Relaxed structures: Co2ZrSi2

A uniaxial stress strained Co2ZrSi2 along [110]. Positive strain is tensile. Indices refer to the conventional cell of the ordered crystal (I4/mmm). The atoms and the rest of the lattice relaxed, so that the only stress is the imposed one.

Co2ZrSi2 (I4/mmm), -0.75% uniaxial strain along [110], relaxed in PBEsol (VASP):
{"group": "Fmmm", "cell": {"a": 5.2, "b": 5.244, "c": 9.608}, "sites": [["Co", "8f", 0.25, 0.25, 0.25], ["Si", "8i", 0, 0, 0.378], ["Zr", "4a", 0, 0, 0]]}

Co2ZrSi2 (I4/mmm), -0.75% uniaxial strain along [110], relaxed in LDA (CP2K):
{"group": "Fmmm", "cell": {"a": 5.158, "b": 5.202, "c": 9.509}, "sites": [["Co", "8f", 0.25, 0.25, 0.25], ["Si", "8i", 0, 0, 0.378], ["Zr", "4a", 0, 0, 0]]}

Co2ZrSi2 (I4/mmm), -1.5% uniaxial strain along [110], relaxed in PBEsol (VASP):
{"group": "Fmmm", "cell": {"a": 5.16, "b": 5.248, "c": 9.631}, "sites": [["Co", "8f", 0.25, 0.25, 0.25], ["Si", "8i", 0, 0, 0.3782], ["Zr", "4a", 0, 0, 0]]}

Co2ZrSi2 (I4/mmm), -1.5% uniaxial strain along [110], relaxed in LDA (CP2K):
{"group": "Fmmm", "cell": {"a": 5.119, "b": 5.206, "c": 9.533}, "sites": [["Co", "8f", 0.25, 0.25, 0.25], ["Si", "8i", 0, 0, 0.3782], ["Zr", "4a", 0, 0, 0]]}

Co2ZrSi2 (I4/mmm), -2.25% uniaxial strain along [110], relaxed in PBEsol (VASP):
{"group": "Fmmm", "cell": {"a": 5.121, "b": 5.253, "c": 9.654}, "sites": [["Co", "8f", 0.25, 0.25, 0.25], ["Si", "8i", 0, 0, 0.3784], ["Zr", "4a", 0, 0, 0]]}

Co2ZrSi2 (I4/mmm), -2.25% uniaxial strain along [110], relaxed in r2SCAN (GPAW):
{"group": "Fmmm", "cell": {"a": 5.148, "b": 5.284, "c": 9.694}, "sites": [["Co", "8f", 0.25, 0.25, 0.25], ["Si", "8i", 0, 0, 0.3783], ["Zr", "4a", 0, 0, 0]]}

Co2ZrSi2 (I4/mmm), -2.25% uniaxial strain along [110], relaxed in LDA (CP2K):
{"group": "Fmmm", "cell": {"a": 5.081, "b": 5.211, "c": 9.557}, "sites": [["Co", "8f", 0.25, 0.25, 0.25], ["Si", "8i", 0, 0, 0.3784], ["Zr", "4a", 0, 0, 0]]}

Co2ZrSi2 (I4/mmm), -2.25% uniaxial strain along [110], other dimensions held, relaxed in PBEsol (VASP):
{"group": "Fmmm", "cell": {"a": 5.121, "b": 5.239, "c": 9.584}, "sites": [["Co", "8f", 0.25, 0.25, 0.25], ["Si", "8i", 0, 0, 0.3784], ["Zr", "4a", 0, 0, 0]]}

Co2ZrSi2 (I4/mmm), -2.25% uniaxial strain along [110], other dimensions held, relaxed in LDA (CP2K):
{"group": "Fmmm", "cell": {"a": 5.081, "b": 5.197, "c": 9.485}, "sites": [["Co", "8f", 0.25, 0.25, 0.25], ["Si", "8i", 0, 0, 0.3784], ["Zr", "4a", 0, 0, 0]]}
